Relaxed structures: CrVO3

One point defect at a time was put into CrVO3: V vacancy; Cr vacancy. The perfect cell has 40 atoms. Its lattice was held, and the atoms relaxed.

A neutral V vacancy in CrVO3 (R3c), 40-atom cell, spin-polarized, relaxed in PBEsol:
{"group": "R3", "cell": {"a": 9.636, "c": 13.938}, "sites": [["Cr", "3a", 0, 0, 0.164], ["Cr", "3a", 0, 0, 0.6583], ["Cr", "9b", 0.0028, 0.5006, 0.1559], ["Cr", "9b", 0.1693, 0.3401, 0.9901], ["O", "9b", 0.0037, 0.1612, 0.7508], ["O", "9b", 0.0047, 0.3282, 0.5839], ["O", "9b", 0.0084, 0.6706, 0.0796], ["O", "9b", 0.0088, 0.8329, 0.5845], ["O", "9b", 0.0096, 0.175, 0.0847], ["O", "9b", 0.161, 0.4782, 0.0889], ["O", "9b", 0.1667, 0.6697, 0.9073], ["O", "9b", 0.1683, 0.6742, 0.5832], ["V", "3a", 0, 0, 0.8442], ["V", "9b", 0.164, 0.8285, 0.1776], ["V", "9b", 0.1676, 0.3386, 0.6773]]}

A neutral Cr vacancy in CrVO3 (R3c), 40-atom cell, spin-polarized, relaxed in PBEsol:
{"group": "R3", "cell": {"a": 9.636, "c": 13.938}, "sites": [["Cr", "3a", 0, 0, 0.6525], ["Cr", "9b", 0.1659, 0.3336, 0.489], ["Cr", "9b", 0.1664, 0.8314, 0.9922], ["O", "9b", 0.0004, 0.3408, 0.2492], ["O", "9b", 0.003, 0.1604, 0.7462], ["O", "9b", 0.0035, 0.6625, 0.7508], ["O", "9b", 0.006, 0.1868, 0.0853], ["O", "9b", 0.0071, 0.8407, 0.2561], ["O", "9b", 0.0089, 0.8306, 0.5819], ["O", "9b", 0.1683, 0.6737, 0.5822], ["O", "9b", 0.1706, 0.4939, 0.0834], ["V", "3a", 0, 0, 0.3359], ["V", "3a", 0, 0, 0.8393], ["V", "9b", 0.012, 0.5082, 0.8441], ["V", "9b", 0.1687, 0.3456, 0.6779]]}
